Relaxed structures: InGaSe3

The amount of Pb in a sheet of InGaSe3 was varied, by putting it in place of one In atom in cells of 35 and 20 atoms. In each cell the atoms and the in-plane lattice relaxed.

Pb substituting for In in a sheet of InGaSe3, 14.3% Pb, relaxed in PBE (GPAW):
35
Lattice="-9.9978 -3.4553 0 7.9913 -6.9307 0 0 0 19.5056" pbc="T T F"
Se -2.798 -8.542 6.479
Se 1.187 -8.546 6.479
Se -4.796 -5.085 6.451
Se -0.797 -5.068 6.451
Se 3.195 -5.081 6.473
Se -2.812 -1.613 6.451
Se 1.198 -1.609 6.479
Ga -4.797 -7.382 7.54
Ga 3.191 -7.395 7.54
Ga -2.802 -3.922 7.521
Ga 1.192 -3.92 7.54
Ga -0.803 -7.375 7.556
Ga -6.791 -3.926 7.556
Ga -0.81 -0.465 7.556
Se -4.797 -7.402 9.917
Se -0.808 -7.355 9.926
Se 3.174 -7.385 9.917
Se -6.771 -3.932 9.926
Se -2.802 -3.922 9.896
Se 1.21 -3.91 9.917
Se -0.825 -0.479 9.926
In 5.181 -6.254 11.62
In -6.78 -6.229 11.62
In -2.824 -6.219 11.606
In 1.185 -6.214 11.62
In -4.779 -2.754 11.606
In -0.801 -2.793 11.606
Pb -0.807 -9.694 11.866
Se -0.824 -5.096 12.986
Se 3.195 -5.081 12.981
Se -4.807 -5.047 12.986
Se -2.773 -1.623 12.986
Se -2.968 -8.446 13.12
Se 1.355 -8.447 13.12
Se 1.199 -1.804 13.12

Pb substituting for In in a sheet of InGaSe3, 25% Pb, relaxed in PBE (GPAW):
20
Lattice="8.0154 -0.0057 0 -4.0027 6.9444 0 0 0 19.5056" pbc="T T F"
Se 1.206 5.321 6.423
Se 3.206 1.848 6.476
Se -0.799 1.851 6.476
Se -2.802 5.326 6.476
Ga 1.204 3.025 7.535
Ga 5.212 3.004 7.532
Ga -0.781 6.47 7.535
Ga 3.195 6.467 7.535
Se 1.204 3.018 9.908
Se 5.212 3.004 9.912
Se -0.788 6.474 9.908
Se 3.202 6.471 9.908
In 5.21 0.673 11.573
In -0.784 4.174 11.573
In 3.194 4.171 11.573
Pb 1.203 0.693 11.889
Se 1.206 5.321 12.969
Se -0.967 1.948 13.093
Se 3.375 1.945 13.093
Se -2.802 5.131 13.093
